Relaxed structures: Mo2N

Films of Mo2N with (100) faces were cut to different thicknesses. Each has the bulk's composition, and bare surfaces. The in-plane lattice was held at the bulk's, and all atoms relaxed.

The (100) surface of Mo2N (Pmmn), 4.3 Å film, relaxed in r2SCAN (VASP):
9
Lattice="4.1912 0 0 0 5.9513 0 0 0 15.8744" pbc="T T F"
N 0 3.74 6.364
Mo 2.096 3.81 6.561
Mo 2.096 0.551 6.761
N 2.096 2.318 7.937
Mo 0 2.368 7.937
Mo 0 5.295 7.937
Mo 2.096 0.551 9.113
Mo 2.096 3.81 9.313
N 0 3.74 9.51

The (100) surface of Mo2N (Pmmn), 4.3 Å film, relaxed in PBEsol (VASP):
9
Lattice="4.166 0 0 0 5.8933 0 0 0 15.8744" pbc="T T F"
N 0 3.721 6.365
Mo 2.083 3.763 6.575
Mo 2.083 0.551 6.758
N 2.083 2.263 7.937
Mo 0 2.354 7.937
Mo 0 5.242 7.937
Mo 2.083 0.551 9.117
Mo 2.083 3.763 9.3
N 0 3.721 9.51

The (100) surface of Mo2N (Pmmn), 5.7 Å film, relaxed in r2SCAN (VASP):
12
Lattice="4.1912 0 0 0 5.9513 0 0 0 17.3117" pbc="T T F"
N 0 3.582 6.397
Mo 2.096 3.599 6.557
Mo 2.096 0.543 6.942
Mo 0 5.133 7.725
Mo 0 1.995 7.782
N 2.096 2.335 8.042
N 0 3.616 9.27
Mo 2.096 3.956 9.53
Mo 2.096 0.818 9.587
Mo 0 5.408 10.37
Mo 0 2.353 10.755
N 2.096 2.37 10.914

The (100) surface of Mo2N (Pmmn), 5.7 Å film, relaxed in PBEsol (VASP):
12
Lattice="4.166 0 0 0 5.8933 0 0 0 17.3117" pbc="T T F"
N 0 3.547 6.389
Mo 2.083 3.56 6.571
Mo 2.083 0.535 6.931
Mo 0 5.086 7.733
Mo 0 1.988 7.792
N 2.083 2.293 8.054
N 0 3.601 9.258
Mo 2.083 3.905 9.519
Mo 2.083 0.807 9.579
Mo 0 5.359 10.381
Mo 0 2.333 10.741
N 2.083 2.347 10.923

The (100) surface of Mo2N (Pmmn), 7.2 Å film, relaxed in r2SCAN (VASP):
15
Lattice="4.1912 0 0 0 5.9513 0 0 0 18.7489" pbc="T T F"
N 0 3.698 6.346
Mo 2.096 3.694 6.493
Mo 2.096 0.551 6.888
Mo 0 2.141 7.776
Mo 0 5.172 7.844
N 2.096 2.442 8.012
Mo 2.096 0.827 9.374
N 0 3.689 9.374
Mo 2.096 4.127 9.374
N 2.096 2.442 10.737
Mo 0 5.172 10.905
Mo 0 2.141 10.973
Mo 2.096 0.551 11.86
Mo 2.096 3.694 12.256
N 0 3.698 12.403

The (100) surface of Mo2N (Pmmn), 7.2 Å film, relaxed in PBEsol (VASP):
15
Lattice="4.166 0 0 0 5.8933 0 0 0 18.7489" pbc="T T F"
N 0 3.679 6.345
Mo 2.083 3.66 6.52
Mo 2.083 0.571 6.872
Mo 0 2.146 7.784
Mo 0 5.134 7.857
N 2.083 2.368 8.017
Mo 2.083 0.786 9.374
N 0 3.653 9.374
Mo 2.083 4.053 9.374
N 2.083 2.368 10.732
Mo 0 5.134 10.892
Mo 0 2.146 10.965
Mo 2.083 0.571 11.877
Mo 2.083 3.66 12.229
N 0 3.679 12.404
